Computed properties of YWN3 (Pm)

The starting structure is a calculated one from the Alexandria database (agm003105323).

We optimised the atoms and lattice with plane-wave r2SCAN in VASP, keeping the symmetry. We then ran the hybrid HSE06 (Quantum ESPRESSO) on the result.

Computing times, on virtual CPUs of a shared Intel Xeon server
Method | k-points | One run
r2SCAN (VASP) | 7×8×5 | not given
GLLB-SC (GPAW) | 7×8×5 | 93 s on 2 CPUs
TASK (VASP) | 7×8×5 | not given
B1WC (VASP) | 4×4×3 | not given
HSE06 (Quantum ESPRESSO) | 4×4×3 | not given
One run is the wall time to compute the 5-atom cell from scratch, at fixed geometry with those k-points, plus any analysis of its bands, orbitals and charges, which differs between methods.

Spin-orbit coupling is left out of the gap, though the crystal holds W. A mobility here is the drift mobility that phonons alone allow, with no impurities, defects or alloy disorder; a Hall mobility can be 0.6 to 2 times that. It is from the Boltzmann equation at the r2SCAN geometry, with bands fitted to a separate HSE06 run and spin–orbit coupling added. The phonons and couplings are PBEsol's, as the program for them takes no meta-GGA. The phonons are adjusted to match the speeds of sound and zone-centre vibrations of r2SCAN (VASP), and PBEsol's permittivity is lowered by a rule tuned to measured ones. In tests with r2SCAN the mobility was 0.7 to 1.2 times the highest measured one for the purest crystals (Si, Ge, GaAs and InP). Across 33 crystals this ratio was typically 1.3, as it was with PBEsol, and between 0.8 and 5 in four cases out of five. A change of under about 10% can be numerical.

The crystal is monoclinic (Pm). Its primitive cell in extended XYZ format, in Å:
5
Lattice="0 4.0501 0.0059 3.6231 0 0 0 -2.0666 -5.2114" pbc="T T T"
N 0 1.991 -1.069
N 1.812 2.097 -3.71
N 1.812 -0.039 -1.538
Y 0 1.97 -5.205
W 1.812 2.163 -1.92

Property | Method and value
Band gap (eV) | r2SCAN gives 1.22, HSE06 gives 1.50
Formation energy (eV/atom) | r2SCAN gives −1.182
Volume per atom (Å³) | r2SCAN gives 15.29
Electron mobility at 300 K (mean over directions), in cm²/(V s) | r2SCAN gives 93.9

In r2SCAN the gap is direct; the valence edge is mainly N p; the conduction edge is mainly W d. GLLB-SC in the program GPAW disagrees on the band gap, giving 2.02 eV. PBEsol in the program Quantum ESPRESSO disagrees on the band gap, giving 0.70 eV.

At 0 K, r2SCAN finds no imaginary vibration at the zone centre.